Cubic KSrTiBiO6 from first principles

KSrTiBiO6 was derived from KSrZrBiO6 (F-43m) by replacing Zr by Ti.

How was it computed?
We optimised the atoms and lattice with plane-wave PBE in Quantum ESPRESSO, keeping the symmetry. For comparison we relaxed it with the machine-learned potential SevenNet-0.

Computing times, on virtual CPUs of a shared server
Method | k-points | One run
PBE (Quantum ESPRESSO) | 5×5×5 | 2.6 min on 1 CPU
SevenNet-0 | n/a | under 1 s on 1 CPU
One run is the wall time to compute the 10-atom cell from scratch, at fixed geometry with those k-points, plus any analysis of its bands, orbitals and charges, which differs between methods.

A machine-learned potential finds that this structure, once disturbed, distorts and gains at least 9 meV per atom. Spin-orbit coupling is left out of the properties listed below, though the crystal holds Bi.

Where are the atoms?
data_KSrTiBiO6
_symmetry_space_group_name_H-M 'F-43m'
_symmetry_Int_Tables_number 216
_cell_length_a 8.157
_cell_length_b 8.157
_cell_length_c 8.157
_cell_angle_alpha 90
_cell_angle_beta 90
_cell_angle_gamma 90
loop_
_atom_site_label
_atom_site_fract_x
_atom_site_fract_y
_atom_site_fract_z
O1 0 0 0.2584
K1 0.25 0.25 0.75
Sr1 0.25 0.25 0.25
Ti1 0 0 0.5
Bi1 0 0 0

Ti has 6 O at 1.97 Å; Bi has 6 O at 2.11 Å.

What does the calculation predict?
Band gap (eV): PBE gives 0.62
Formation energy (eV/atom): PBE gives −2.063, SevenNet-0 gives −2.111
Volume per atom (Å³): PBE gives 13.57, SevenNet-0 gives 13.70

In PBE the gap is nearly direct; the valence edge is mainly O p; the conduction edge is mainly Ti d, O p and Bi s.

What is known of its stability?
At 0 K, SevenNet-0 finds it unstable, with imaginary vibration at the zone centre (down to 110i cm⁻¹).